Magnetic moments of LiFeBO3 (Cc)

The starting structure is Materials Project mp-777049.

Method
VASP relaxed the atoms and the lattice in PBE+U, with PBE PAW potentials (Li_sv, B, O, Fe_pv), a 520 eV cutoff, Gaussian smearing of 0.05 eV, U = 5.3 eV on Fe d and 5×5×2 k-points along the computed cell's own vectors. r2SCAN was run once at that geometry, with no U, from the same starting spins. The spins are collinear and spin–orbit coupling is left out, so no moment has an orbital part. An atom's moment is the part within a sphere round it, so the atoms' moments needn't add up to the cell's. In a test, such moments on V to Ni lay typically 0.2 to 0.4 μB from measured ordered moments. In a test, a search of spin orders like the one below ended with antiparallel spins for three in four known antiferromagnets, and with parallel ones for seven in eight ferromagnets.

Computing times, on virtual CPUs of a shared server
Method | k-points | Work | Runs | Total CPU time
PBE+U (VASP) | 5×5×2 | 1 cell of 24 atoms, relaxed | 5 | 5.7 h
r2SCAN (VASP) | 5×5×2 | 1 cell of 24 atoms, fixed geometry | 1 | 1.7 h
A total includes any relaxation, mostly from another method's geometry, and further runs for band edges, spin states, other properties or references, whose cells and meshes can differ.

The PBE+U formation energy is against the pure elements, each relaxed by the same method but with no U on Fe. It includes the fitted corrections of Wang et al. (2021) that the Materials Project uses: −0.687 eV for each O and −2.256 eV for each Fe. In a test on known compounds, such values lay typically 0.05 eV per atom from measured enthalpies, and over 0.18 in one case of ten. It doesn't show whether the crystal is stable against other compounds.

Structure
The crystal is monoclinic, Cc (No. 9), with a = 5.206 Å, b = 9.012 Å, c = 10.365 Å, β = 91.6°. These and the sites are of the conventional cell, and the computed one has 24 atoms.

Element | Site | Position | Spin moment in PBE+U (μB) | Spin moment in r2SCAN (μB)
Li | 4a | 0.3337, 0.0102, 0.8331 | 0.00 | 0.00
Li | 4a | 0.1593, 0.5071, 0.0843 | 0.00 | 0.00
B | 4a | 0.3319, 0.3315, 0.3739 | 0.02 | 0.01
B | 4a | 0.1624, 0.1680, 0.6245 | 0.02 | 0.01
O | 4a | 0.4057, 0.3415, 0.0839 | 0.04 | 0.08
O | 4a | 0.0950, 0.1607, 0.9029 | 0.04 | 0.09
O | 4a | 0.2202, 0.1980, 0.3341 | 0.04 | 0.08
O | 4a | 0.2748, 0.6950, 0.1535 | 0.04 | 0.08
O | 4a | 0.3103, 0.0402, 0.6382 | 0.03 | 0.06
O | 4a | 0.1800, 0.4573, 0.3879 | 0.03 | 0.05
Fe | 4a | 0.3406, 0.6593, 0.3667 | 3.74 | 3.64
Fe | 4a | 0.1657, 0.1644, 0.1149 | 3.74 | 3.62

Results
Property | Method and value
Net spin moment of the 24-atom cell | PBE+U gives 16.00 μB, r2SCAN gives 16.00 μB
Formation energy | PBE+U gives −2.343 eV/atom
Volume | PBE+U gives 10.13 Å³ per atom

In PBE+U the state given has parallel spins, and a gap at the computed k-points. Its spins started with sizes of 5 μB on Fe. The crystal was first relaxed from a start with parallel spins, and two other patterns of signs were then tried at that geometry. The first state is the one given. The nearest other had antiparallel spins that cancel, and lay within 1 meV per atom of Fe of it, above or below. So small a difference leaves the true order open. The relaxation kept the symmetry of the atoms and their starting spins. Any distortions of under 0.02 Å were then averaged out.